Relaxed structures: WCo2Al

In WCo2Al, one W atom in 8 was replaced by Ti, Cr or Mo. All runs used one cell of 32 atoms, in which the atoms and the lattice relaxed.

WCo2Al (P4/mmm), relaxed in HSE03:
{"group": "P4/mmm", "cell": {"a": 2.692, "c": 6.544}, "sites": [["Al", "1d", 0.5, 0.5, 0.5], ["Co", "2g", 0, 0, 0.2742], ["W", "1c", 0.5, 0.5, 0]]}

WCo2Al (P4/mmm), relaxed in HSE06:
{"group": "P4/mmm", "cell": {"a": 2.69, "c": 6.539}, "sites": [["Al", "1d", 0.5, 0.5, 0.5], ["Co", "2g", 0, 0, 0.2746], ["W", "1c", 0.5, 0.5, 0]]}

Ti substituting for W in WCo2Al (P4/mmm), 1 in 8, relaxed in r2SCAN:
{"group": "I4/mmm", "cell": {"a": 7.66, "c": 13.098}, "sites": [["Al", "4d", 0, 0.5, 0.25], ["Al", "4e", 0, 0, 0.2482], ["Al", "8f", 0.25, 0.25, 0.25], ["Co", "16n", 0, 0.2494, 0.3641], ["Co", "16n", 0, 0.2517, 0.1348], ["Ti", "2a", 0, 0, 0], ["W", "2b", 0, 0, 0.5], ["W", "4c", 0, 0.5, 0], ["W", "8h", 0.2476, 0.2476, 0.5]]}

Ti substituting for W in WCo2Al (P4/mmm), 1 in 8, relaxed in PBEsol:
{"group": "I4/mmm", "cell": {"a": 7.643, "c": 13.081}, "sites": [["Al", "4d", 0, 0.5, 0.25], ["Al", "4e", 0, 0, 0.2482], ["Al", "8f", 0.25, 0.25, 0.25], ["Co", "16n", 0, 0.2494, 0.3652], ["Co", "16n", 0, 0.2515, 0.1337], ["Ti", "2a", 0, 0, 0], ["W", "2b", 0, 0, 0.5], ["W", "4c", 0, 0.5, 0], ["W", "8h", 0.2479, 0.2479, 0.5]]}

Ti substituting for W in WCo2Al (P4/mmm), 1 in 8, relaxed in HSE06:
{"group": "I4/mmm", "cell": {"a": 7.616, "c": 13.061}, "sites": [["Al", "4d", 0, 0.5, 0.25], ["Al", "4e", 0, 0, 0.2481], ["Al", "8f", 0.25, 0.25, 0.25], ["Co", "16n", 0, 0.2495, 0.3627], ["Co", "16n", 0, 0.2519, 0.1363], ["Ti", "2a", 0, 0, 0], ["W", "2b", 0, 0, 0.5], ["W", "4c", 0, 0.5, 0], ["W", "8h", 0.2476, 0.2476, 0.5]]}

Cr substituting for W in WCo2Al (P4/mmm), 1 in 8, relaxed in r2SCAN:
{"group": "I4/mmm", "cell": {"a": 7.613, "c": 13.113}, "sites": [["Al", "4d", 0, 0.5, 0.25], ["Al", "4e", 0, 0, 0.2515], ["Al", "8f", 0.25, 0.25, 0.25], ["Co", "16n", 0, 0.2469, 0.1348], ["Co", "16n", 0, 0.2505, 0.3654], ["Cr", "2a", 0, 0, 0], ["W", "2b", 0, 0, 0.5], ["W", "4c", 0, 0.5, 0], ["W", "8h", 0.2443, 0.2443, 0]]}

Cr substituting for W in WCo2Al (P4/mmm), 1 in 8, relaxed in PBEsol:
{"group": "I4/mmm", "cell": {"a": 7.599, "c": 13.097}, "sites": [["Al", "4d", 0, 0.5, 0.25], ["Al", "4e", 0, 0, 0.2517], ["Al", "8f", 0.25, 0.25, 0.25], ["Co", "16n", 0, 0.2466, 0.1336], ["Co", "16n", 0, 0.2505, 0.3666], ["Cr", "2a", 0, 0, 0], ["W", "2b", 0, 0, 0.5], ["W", "4c", 0, 0.5, 0], ["W", "8h", 0.2442, 0.2442, 0]]}

Cr substituting for W in WCo2Al (P4/mmm), 1 in 8, relaxed in HSE06:
{"group": "I4/mmm", "cell": {"a": 7.57, "c": 13.063}, "sites": [["Al", "4d", 0, 0.5, 0.25], ["Al", "4e", 0, 0, 0.2509], ["Al", "8f", 0.25, 0.25, 0.25], ["Co", "16n", 0, 0.2475, 0.1364], ["Co", "16n", 0, 0.2502, 0.3636], ["Cr", "2a", 0, 0, 0], ["W", "2b", 0, 0, 0.5], ["W", "4c", 0, 0.5, 0], ["W", "8h", 0.2447, 0.2447, 0]]}

Mo substituting for W in WCo2Al (P4/mmm), 1 in 8, relaxed in r2SCAN:
{"group": "I4/mmm", "cell": {"a": 7.647, "c": 13.125}, "sites": [["Al", "4d", 0, 0.5, 0.25], ["Al", "4e", 0, 0, 0.2499], ["Al", "8f", 0.25, 0.25, 0.25], ["Co", "16n", 0, 0.2499, 0.3645], ["Co", "16n", 0, 0.2503, 0.1358], ["Mo", "2a", 0, 0, 0], ["W", "2b", 0, 0, 0.5], ["W", "4c", 0, 0.5, 0], ["W", "8h", 0.2493, 0.2493, 0]]}

Mo substituting for W in WCo2Al (P4/mmm), 1 in 8, relaxed in PBEsol:
{"group": "I4/mmm", "cell": {"a": 7.635, "c": 13.097}, "sites": [["Al", "4d", 0, 0.5, 0.25], ["Al", "4e", 0, 0, 0.2499], ["Al", "8f", 0.25, 0.25, 0.25], ["Co", "16n", 0, 0.2499, 0.3657], ["Co", "16n", 0, 0.2502, 0.1346], ["Mo", "2a", 0, 0, 0], ["W", "2b", 0, 0, 0.5], ["W", "4c", 0, 0.5, 0], ["W", "8h", 0.2491, 0.2491, 0]]}

Mo substituting for W in WCo2Al (P4/mmm), 1 in 8, relaxed in HSE03:
{"group": "I4/mmm", "cell": {"a": 7.608, "c": 13.093}, "sites": [["Al", "4d", 0, 0.5, 0.25], ["Al", "4e", 0, 0, 0.2498], ["Al", "8f", 0.25, 0.25, 0.25], ["Co", "16n", 0, 0.2499, 0.3631], ["Co", "16n", 0, 0.2502, 0.1372], ["Mo", "2a", 0, 0, 0], ["W", "2b", 0, 0, 0.5], ["W", "4c", 0, 0.5, 0], ["W", "8h", 0.2492, 0.2492, 0]]}

Mo substituting for W in WCo2Al (P4/mmm), 1 in 8, relaxed in HSE06:
{"group": "I4/mmm", "cell": {"a": 7.601, "c": 13.085}, "sites": [["Al", "4d", 0, 0.5, 0.25], ["Al", "4e", 0, 0, 0.2498], ["Al", "8f", 0.25, 0.25, 0.25], ["Co", "16n", 0, 0.2499, 0.3629], ["Co", "16n", 0, 0.2502, 0.1373], ["Mo", "2a", 0, 0, 0], ["W", "2b", 0, 0, 0.5], ["W", "4c", 0, 0.5, 0], ["W", "8h", 0.2492, 0.2492, 0]]}
